Monoclinic AlGaB2Sb3As from first principles

AlGaB2Sb3As was built from AlB3P3As (Pm; itself made from BP by substitution) by replacing P by Sb, then replacing 33.3% of the B by Ga in an ordered pattern.

Method
Structure relaxed by r2SCAN in our DFT code. Relaxed separately: the hybrid HSE06 (our DFT code) and PBEsol (our DFT code).

Computing times, on virtual CPUs of a shared AMD EPYC server
Method | k-points | One run
r2SCAN (our DFT code) | 6×11×6 | 3.2 min on 1 CPU
PBEsol (our DFT code) | 6×11×6 | 2.4 min on 1 CPU
r2SCAN+SOC (our DFT code) | 6×11×6 | 4.5 min on 4 CPUs
TASK (VASP) | 6×11×6 | not given
HSE06 (our DFT code) | 6×10×6 | 3.1 min on 8 CPUs
One run is the wall time to compute the 8-atom cell from scratch, at fixed geometry with those k-points, plus any analysis of its bands, orbitals and charges, which differs between methods.

Spin-orbit coupling is left out of the properties listed below, though the crystal holds Sb.

Structure
Monoclinic, Pm (No. 6), with a = 6.605 Å, b = 3.916 Å, c = 6.792 Å, β = 90.0°
Ga 1a (0.504, 0, 0.182)
B 1b (0.978, 1/2, 1/3), 1a (0.002, 0, 0.835)
Al 1b (0.503, 1/2, 0.648)
Sb 1a (0.100, 0, 0.171), 1b (0.101, 1/2, 0.664), 1a (0.655, 0, 0.836)
As 1b (0.657, 1/2, 0.331)

Properties
Band gap (eV): r2SCAN gives 0.22, HSE06 gives 0.55, PBEsol gives 0.00
Formation energy (eV/atom): r2SCAN gives 0.121, HSE06 gives 0.118, PBEsol gives 0.209
Volume per atom (Å³): r2SCAN gives 21.96, HSE06 gives 21.79, PBEsol gives 21.62
Bulk modulus (GPa): PBEsol gives 75

Stability
At 0 K, r2SCAN finds no imaginary vibration at the zone centre. In r2SCAN it is unstable against its elements.